Zr4HfSe10 (Immm)

This crystal was built from Zr4TiO10 (Immm; itself made from ZrO2 by substitution) by replacing Ti by Hf, then replacing O by Se.

Method
r2SCAN: meta-GGA DFT (our DFT code), gave the structure
PBEsol: plane-wave DFT (our DFT code), relaxed for itself

Computing times, on virtual CPUs of a shared Intel Xeon (Granite Rapids) server
Method | k-points | One run
r2SCAN (our DFT code) | 7×7×7 | 4 min on 4 CPUs
r2SCAN (VASP) | 7×7×7 | not given
PBEsol (our DFT code) | 7×7×7 | 4 min on 2 CPUs
r2SCAN+D3(BJ) (our DFT code) | 7×7×7 | 3.2 min on 2 CPUs
HSE06 (our DFT code) | 4×4×4 | 5 min on 6 CPUs
One run is the wall time to compute the 15-atom cell from scratch, at fixed geometry with those k-points, plus any analysis of its bands, orbitals and charges, which differs between methods.

A machine-learned potential finds that this structure, once disturbed, distorts and gains at least 270 meV per atom. The density of states is a broadened average over interpolated bands, and can be 20% or more from the value at the Fermi level itself.

Properties
Property | Method and value
Formation energy (eV/atom) | r2SCAN gives −1.195, PBEsol gives −1.030
Volume per atom (Å³) | r2SCAN gives 23.69, PBEsol gives 22.90
Density of states within 0.4 eV of E_F (states/eV per atom) | r2SCAN gives 0.48, PBEsol gives 0.69

It has no band gap in r2SCAN, and the states at the Fermi level are mainly Zr d and Se p. The machine-learned potential SevenNet-l3i5 has no result, as it relaxes the crystal to another structure.

Structure
The crystal is orthorhombic (Immm). Its primitive cell in fractional coordinates:
a, b, c = 4.657, 6.57, 12.29 Å; α, β, γ = 105.5°, 100.92°, 90°
Se 0.9008 0.15 0.8016
Se 0.6998 0.4498 0.3997
Se 0.6998 0.9499 0.3997
Se 0.5 0.2467 0
Se 0.5 0.7533 0
Se 0.3002 0.0501 0.6003
Se 0.3002 0.5502 0.6003
Se 0.0992 0.85 0.1984
Se 0.0992 0.3483 0.1984
Se 0.9008 0.6517 0.8016
Hf 0 0 0
Zr 0.7996 0.7996 0.5992
Zr 0.5992 0.5992 0.1984
Zr 0.4008 0.4008 0.8016
Zr 0.2004 0.2004 0.4008